Relaxed structures: CaMg2

In CaMg2, every Ca atom was replaced by Sr, La or Er. Each began in the structure of CaMg2, and the atoms and the lattice relaxed within its symmetry.

LaMg2 (P63/mmc), relaxed in PBEsol:
{"group": "P6_3/mmc", "cell": {"a": 6.157, "c": 9.976}, "sites": [["La", "4f", "1/3", "2/3", 0.0697], ["Mg", "2a", 0, 0, 0], ["Mg", "6h", 0.1697, 0.3393, 0.75]]}

LaMg2 (P63/mmc), held on the lattice of CaMg2, relaxed in PBEsol:
{"group": "P6_3/mmc", "cell": {"a": 6.228, "c": 9.861}, "sites": [["La", "4f", "1/3", "2/3", 0.0736], ["Mg", "2a", 0, 0, 0], ["Mg", "6h", 0.1702, 0.3403, 0.75]]}
